Computed properties of Zr3Nb5Pd2 (Amm2)

This crystal was derived from Nb4Pd (Fmmm) by replacing 37.5% of the Nb by Zr in an ordered pattern.

We optimised the atoms and lattice with plane-wave PBEsol, keeping the symmetry. For comparison we relaxed it with the machine-learned potential PET-MAD-S 1.6 and r2SCAN.

Computing times, on virtual CPUs of a shared AMD EPYC server
Method | k-points | One run
PBEsol | 10×8×8 | 2.4 min on 1 CPU
r2SCAN | 10×8×8 | 1.7 min on 2 CPUs
PET-MAD-S 1.6 | n/a | under 1 s on 1 CPU
One run is the wall time to compute the 10-atom cell from scratch, at fixed geometry with those k-points, plus any analysis of its bands, orbitals and charges, which differs between methods.

PBEsol: This metal's shear constants change too much with the k-mesh or smearing to give. The density of states is a broadened average over interpolated bands, and can be 20% or more from the value at the Fermi level itself.

{"space_group": "Amm2 (No. 38)", "abc_angstrom": [3.466, 4.636, 22.44], "angles": [90, 90, 90], "sites": [["Nb", "2b", 0.5, 0, 0.7001], ["Nb", "2a", 0, 0, 0.1943], ["Nb", "2a", 0, 0, 0.7985], ["Zr", "2b", 0.5, 0, 0.3002], ["Zr", "2b", 0.5, 0, 0.9073], ["Nb", "2a", 0, 0, 0.4045], ["Zr", "2a", 0, 0, 0.5934], ["Nb", "2b", 0.5, 0, 0.0994], ["Pd", "2a", 0, 0, 0.0054], ["Pd", "2b", 0.5, 0, 0.4968]]}

At 0 K, PBEsol finds no imaginary vibration at the zone centre.

Method | Formation energy (eV/atom) | Volume per atom (Å³) | Bulk modulus (GPa) | Density of states within 0.4 eV of E_F (states/eV per atom)
PBEsol | −0.117 | 18.03 | 152 | 1.17
PET-MAD-S 1.6 | −0.092 | 18.68 | 117 | n/a
r2SCAN | −0.104 | 18.64 | 143 | 1.13

It has no band gap in PBEsol, and the states at the Fermi level are mainly Nb d and Zr d.